Computed properties of Li8Ba2Bi3Sb (Pm)

Li8Ba2Bi3Sb was built from Li4BaBi2 (R-3m) by replacing 25% of the Bi by Sb in an ordered pattern.

The geometry is from PBEsol (VASP, 520 eV cutoff) under symmetry constraints. Single-point runs followed with the hybrid HSE06 (VASP). Values from the machine-learned potential PET-OMAD-S+D3(BJ) follow a separate relaxation.

Computing times, on virtual CPUs of a shared Intel Xeon server
Method | k-points | One run
PBEsol (VASP) | 6×4×3 | 3.2 min on 4 CPUs
HSE06 (VASP) | 3×2×2 | 2.3 min on 16 CPUs
PET-OMAD-S+D3(BJ) | n/a | under 1 s on 1 CPU
One run is the wall time to compute the 14-atom cell from scratch, at fixed geometry with those k-points, plus any analysis of its bands, orbitals and charges, which differs between methods.

Spin-orbit coupling is left out of the properties listed below, though the crystal holds Bi and Sb.

The crystal is monoclinic (Pm). Its primitive cell in fractional coordinates:
a, b, c = 4.799, 8.309, 9.171 Å; α, β, γ = 72.4°, 90°, 90°
Li 0.5 0.3625 0.4144
Li 0 0.862 0.4115
Li 0.5 0.6346 0.5889
Li 0 0.139 0.59
Li 0 0.5659 0.3034
Li 0.5 0.0634 0.3085
Li 0 0.4322 0.694
Li 0.5 0.9386 0.6944
Ba 0 0.0031 0.9977
Ba 0.5 0.4979 0.9991
Sb 0.5 0.2553 0.7358
Bi 0 0.7536 0.7384
Bi 0.5 0.7465 0.2606
Bi 0 0.2455 0.2632

Band gap (eV): PBEsol gives 0.35, HSE06 gives 0.86
Formation energy (eV/atom): PBEsol gives −0.730, PET-OMAD-S+D3(BJ) gives −0.761
Volume per atom (Å³): PBEsol gives 24.90, PET-OMAD-S+D3(BJ) gives 23.22
Bulk modulus (GPa): PET-OMAD-S+D3(BJ) gives 31
Harmonic-mean hole mass (m_e): PBEsol gives 0.23

In PBEsol the gap is nearly direct in this ordered cell; the valence edge is mainly Bi p; the conduction edge is mainly Ba d and Li p.

At 0 K, PET-OMAD-S+D3(BJ) finds no imaginary vibration in a supercell of 28 atoms.